Relaxed structures: Mo3VS5Se3

One point defect at a time was put into Mo3VS5Se3: S-on-Mo antisite (site 1 of 3); V-on-Mo antisite (site 2 of 3). The perfect cell has 36 atoms. Its lattice was held, and the atoms relaxed.

Mo3VS5Se3 (P3m1), spin-polarized, relaxed in r2SCAN+D3(BJ):
{"group": "P3m1", "cell": {"a": 3.219, "c": 25.019}, "sites": [["Mo", "1a", 0, 0, 0.8775], ["Mo", "1c", "2/3", "1/3", 0.1197], ["Mo", "1c", "2/3", "1/3", 0.623], ["S", "1a", 0, 0, 0.0589], ["S", "1a", 0, 0, 0.5615], ["S", "1a", 0, 0, 0.6845], ["S", "1c", "2/3", "1/3", 0.4397], ["S", "1c", "2/3", "1/3", 0.9383], ["Se", "1a", 0, 0, 0.1875], ["Se", "1c", "2/3", "1/3", 0.3171], ["Se", "1c", "2/3", "1/3", 0.8097], ["V", "1a", 0, 0, 0.3827]]}

Mo3VS5Se3 (P3m1), spin-polarized, relaxed in rVV10:
{"group": "P3m1", "cell": {"a": 3.268, "c": 25.165}, "sites": [["Mo", "1a", 0, 0, 0.8775], ["Mo", "1b", "1/3", "2/3", 0.1195], ["Mo", "1b", "1/3", "2/3", 0.6225], ["S", "1a", 0, 0, 0.0583], ["S", "1a", 0, 0, 0.5605], ["S", "1a", 0, 0, 0.6844], ["S", "1b", "1/3", "2/3", 0.4405], ["S", "1b", "1/3", "2/3", 0.9387], ["Se", "1a", 0, 0, 0.1883], ["Se", "1b", "1/3", "2/3", 0.3172], ["Se", "1b", "1/3", "2/3", 0.8087], ["V", "1a", 0, 0, 0.3838]]}

A neutral S-on-Mo antisite (site 1 of 3) in Mo3VS5Se3 (P3m1), 36-atom cell, spin-polarized, relaxed in r2SCAN+D3(BJ):
{"group": "P31m", "cell": {"a": 5.576, "c": 25.019}, "sites": [["Mo", "2b", "1/3", "2/3", 0.1293], ["Mo", "3c", 0, 0.6664, 0.3785], ["Mo", "3c", 0, 0.6667, 0.8786], ["S", "1a", 0, 0, 0.0924], ["S", "1a", 0, 0, 0.3173], ["S", "1a", 0, 0, 0.4399], ["S", "1a", 0, 0, 0.9398], ["S", "2b", "1/3", "2/3", 0.317], ["S", "2b", "1/3", "2/3", 0.44], ["S", "2b", "1/3", "2/3", 0.9394], ["S", "3c", 0, 0.6484, 0.062], ["S", "3c", 0, 0.6667, 0.5606], ["Se", "1a", 0, 0, 0.8109], ["Se", "2b", "1/3", "2/3", 0.8108], ["Se", "3c", 0, 0.6667, 0.6831], ["Se", "3c", 0, 0.6672, 0.1952], ["V", "1a", 0, 0, 0.6175], ["V", "2b", "1/3", "2/3", 0.6175]]}

A neutral S-on-Mo antisite (site 1 of 3) in Mo3VS5Se3 (P3m1), 36-atom cell, spin-polarized, relaxed in rVV10:
{"group": "P31m", "cell": {"a": 5.661, "c": 25.165}, "sites": [["Mo", "2b", "1/3", "2/3", 0.129], ["Mo", "3c", 0, 0.6664, 0.3795], ["Mo", "3c", 0, 0.6667, 0.8787], ["S", "1a", 0, 0, 0.0911], ["S", "1a", 0, 0, 0.3178], ["S", "1a", 0, 0, 0.4414], ["S", "1a", 0, 0, 0.9402], ["S", "2b", "1/3", "2/3", 0.3176], ["S", "2b", "1/3", "2/3", 0.4415], ["S", "2b", "1/3", "2/3", 0.9399], ["S", "3c", 0, 0.6445, 0.0611], ["S", "3c", 0, 0.6667, 0.5598], ["Se", "1a", 0, 0, 0.8099], ["Se", "2b", "1/3", "2/3", 0.8099], ["Se", "3c", 0, 0.6667, 0.683], ["Se", "3c", 0, 0.6681, 0.1962], ["V", "1a", 0, 0, 0.6164], ["V", "2b", "1/3", "2/3", 0.6164]]}

A neutral V-on-Mo antisite (site 2 of 3) in Mo3VS5Se3 (P3m1), 36-atom cell, spin-polarized, relaxed in r2SCAN+D3(BJ):
{"group": "P31m", "cell": {"a": 5.576, "c": 25.019}, "sites": [["Mo", "1a", 0, 0, 0.8808], ["Mo", "2b", "1/3", "2/3", 0.3765], ["Mo", "2b", "1/3", "2/3", 0.8808], ["Mo", "3c", 0, 0.3334, 0.1242], ["S", "1a", 0, 0, 0.0635], ["S", "1a", 0, 0, 0.5586], ["S", "2b", "1/3", "2/3", 0.0635], ["S", "2b", "1/3", "2/3", 0.5585], ["S", "3c", 0, 0.3265, 0.4363], ["S", "3c", 0, 0.3265, 0.3166], ["S", "3c", 0, "1/3", 0.9417], ["Se", "1a", 0, 0, 0.192], ["Se", "1a", 0, 0, 0.6813], ["Se", "2b", "1/3", "2/3", 0.1921], ["Se", "2b", "1/3", "2/3", 0.6813], ["Se", "3c", 0, 0.3333, 0.813], ["V", "1a", 0, 0, 0.3765], ["V", "3c", 0, 0.3334, 0.6155]]}

A neutral V-on-Mo antisite (site 2 of 3) in Mo3VS5Se3 (P3m1), 36-atom cell, spin-polarized, relaxed in rVV10:
{"group": "P31m", "cell": {"a": 5.661, "c": 25.165}, "sites": [["Mo", "1a", 0, 0, 0.8811], ["Mo", "2b", "1/3", "2/3", 0.3765], ["Mo", "2b", "1/3", "2/3", 0.8811], ["Mo", "3c", 0, 0.3334, 0.1241], ["S", "1a", 0, 0, 0.063], ["S", "1a", 0, 0, 0.5583], ["S", "2b", "1/3", "2/3", 0.063], ["S", "2b", "1/3", "2/3", 0.5581], ["S", "3c", 0, 0.3266, 0.3161], ["S", "3c", 0, 0.3266, 0.4369], ["S", "3c", 0, 0.3333, 0.9423], ["Se", "1a", 0, 0, 0.193], ["Se", "1a", 0, 0, 0.6817], ["Se", "2b", "1/3", "2/3", 0.1931], ["Se", "2b", "1/3", "2/3", 0.6817], ["Se", "3c", 0, 0.3333, 0.8122], ["V", "1a", 0, 0, 0.3765], ["V", "3c", 0, 0.3334, 0.6149]]}
